Relaxed structures: Cu3In2Bi

In Cu3In2Bi, every Bi atom was replaced by Ge, Ag or Sb. Each began in the structure of Cu3In2Bi, and the atoms and the lattice relaxed within its symmetry.

Cu3In2Bi (Amm2), unstable to distortion according to a learned potential, relaxed in vdW-DF-C09 (SIESTA):
{"group": "Amm2", "cell": {"a": 4.21, "b": 4.214, "c": 12.994}, "sites": [["Bi", "2a", 0, 0, 0.3433], ["Cu", "2a", 0, 0, 0.9931], ["Cu", "2b", 0.5, 0, 0.494], ["Cu", "2b", 0.5, 0, 0.8938], ["In", "2a", 0, 0, 0.6405], ["In", "2b", 0.5, 0, 0.1353]]}

Cu3In2Ge (Amm2), unstable to distortion according to a learned potential, relaxed in PBEsol (GPAW):
{"group": "Amm2", "cell": {"a": 4.14, "b": 4.124, "c": 11.393}, "sites": [["Cu", "2a", 0, 0, 0.0105], ["Cu", "2b", 0.5, 0, 0.1514], ["Cu", "2b", 0.5, 0, 0.5151], ["Ge", "2a", 0, 0, 0.638], ["In", "2a", 0, 0, 0.3382], ["In", "2b", 0.5, 0, 0.8469]]}

Cu3In2Ge (Amm2), unstable to distortion according to a learned potential, relaxed in vdW-DF-C09 (SIESTA):
{"group": "Amm2", "cell": {"a": 4.165, "b": 4.181, "c": 11.373}, "sites": [["Cu", "2a", 0, 0, 0.9874], ["Cu", "2b", 0.5, 0, 0.4847], ["Cu", "2b", 0.5, 0, 0.8534], ["Ge", "2a", 0, 0, 0.3608], ["In", "2a", 0, 0, 0.6644], ["In", "2b", 0.5, 0, 0.1493]]}

Cu3In2Ag (Amm2), unstable to distortion according to a learned potential, relaxed in r2SCAN (VASP):
{"group": "Amm2", "cell": {"a": 4.601, "b": 4.627, "c": 8.952}, "sites": [["Ag", "2a", 0, 0, 0.3466], ["Cu", "2a", 0, 0, 0.9884], ["Cu", "2b", 0.5, 0, 0.4897], ["Cu", "2b", 0.5, 0, 0.8501], ["In", "2a", 0, 0, 0.6663], ["In", "2b", 0.5, 0, 0.159]]}

Cu3In2Ag (Amm2), unstable to distortion according to a learned potential, relaxed in vdW-DF-C09 (SIESTA):
{"group": "Amm2", "cell": {"a": 4.564, "b": 4.581, "c": 9.045}, "sites": [["Ag", "2a", 0, 0, 0.3472], ["Cu", "2a", 0, 0, 0.9876], ["Cu", "2b", 0.5, 0, 0.4887], ["Cu", "2b", 0.5, 0, 0.8511], ["In", "2a", 0, 0, 0.6658], ["In", "2b", 0.5, 0, 0.1596]]}

Cu3In2Sb (Amm2), unstable to distortion according to a learned potential, relaxed in vdW-DF-C09 (SIESTA):
{"group": "Amm2", "cell": {"a": 4.181, "b": 4.19, "c": 12.556}, "sites": [["Cu", "2a", 0, 0, 0.9913], ["Cu", "2b", 0.5, 0, 0.4903], ["Cu", "2b", 0.5, 0, 0.8807], ["In", "2a", 0, 0, 0.6496], ["In", "2b", 0.5, 0, 0.1375], ["Sb", "2a", 0, 0, 0.3506]]}
